Relaxed structures: LaCd

The outermost plane of Cd on both faces of a (110) film of LaCd was replaced by Mg, Zn or Hg. The film has 8 atoms in its cell. They relaxed, at the in-plane lattice that an earlier step gave it.

A (110) film of LaCd, about 11 Å thick, relaxed in PBEsol (Quantum ESPRESSO):
8
Lattice="3.8628 0 0 0 5.4629 0 0 0 21.1966" pbc="T T F"
La 1.931 0 6.408
Cd 0 2.731 6.747
Cd 0 0 8.976
La 1.931 2.731 9.454
La 1.931 0 11.742
Cd 0 2.731 12.221
Cd 0 0 14.449
La 1.931 2.731 14.789

A (110) film of LaCd, about 11 Å thick, relaxed in AM05 (SIESTA):
8
Lattice="3.8628 0 0 0 5.4629 0 0 0 21.1966" pbc="T T F"
La 1.931 0 6.423
Cd 0 2.731 6.731
Cd 0 0 8.987
La 1.931 2.731 9.434
La 1.931 0 11.763
Cd 0 2.731 12.21
Cd 0 0 14.465
La 1.931 2.731 14.773

A (110) film of LaCd, about 11 Å thick, with Mg for the outermost Cd, relaxed in PBEsol (Quantum ESPRESSO):
8
Lattice="3.8628 0 0 0 5.4629 0 0 0 21.3709" pbc="T T F"
La 1.931 0 6.423
Mg 0 2.731 6.808
Cd 0 0 8.972
La 1.931 2.731 9.634
La 1.931 0 11.736
Cd 0 2.731 12.399
Mg 0 0 14.563
La 1.931 2.731 14.948

A (110) film of LaCd, about 11 Å thick, with Mg for the outermost Cd, relaxed in AM05 (SIESTA):
8
Lattice="3.8628 0 0 0 5.4629 0 0 0 21.3709" pbc="T T F"
La 1.931 0 6.43
Mg 0 2.731 6.779
Cd 0 0 8.992
La 1.931 2.731 9.585
La 1.931 0 11.786
Cd 0 2.731 12.379
Mg 0 0 14.592
La 1.931 2.731 14.94

A (110) film of LaCd, about 11 Å thick, with Zn for the outermost Cd, relaxed in PBEsol (Quantum ESPRESSO):
8
Lattice="3.8628 0 0 0 5.4629 0 0 0 21.3709" pbc="T T F"
La 1.931 0 6.793
Zn 0 2.731 6.816
La 1.931 2.731 9.253
Cd 0 0 9.447
Cd 0 2.731 11.924
La 1.931 0 12.117
Zn 0 0 14.555
La 1.931 2.731 14.578

A (110) film of LaCd, about 11 Å thick, with Zn for the outermost Cd, relaxed in AM05 (SIESTA):
8
Lattice="3.8628 0 0 0 5.4629 0 0 0 21.3709" pbc="T T F"
La 1.931 0 6.706
Zn 0 2.731 6.914
Cd 0 0 9.288
La 1.931 2.731 9.375
La 1.931 0 11.996
Cd 0 2.731 12.082
Zn 0 0 14.457
La 1.931 2.731 14.665

A (110) film of LaCd, about 11 Å thick, with Hg for the outermost Cd, relaxed in PBEsol (Quantum ESPRESSO):
8
Lattice="3.8628 0 0 0 5.4629 0 0 0 21.3709" pbc="T T F"
La 1.931 0 6.551
Hg 0 2.731 6.855
Cd 0 0 9.147
La 1.931 2.731 9.477
La 1.931 0 11.894
Cd 0 2.731 12.224
Hg 0 0 14.516
La 1.931 2.731 14.82

A (110) film of LaCd, about 11 Å thick, with Hg for the outermost Cd, relaxed in AM05 (SIESTA):
8
Lattice="3.8628 0 0 0 5.4629 0 0 0 21.3709" pbc="T T F"
La 1.931 0 6.55
Hg 0 2.731 6.91
Cd 0 0 9.106
La 1.931 2.731 9.5
La 1.931 0 11.871
Cd 0 2.731 12.265
Hg 0 0 14.461
La 1.931 2.731 14.82
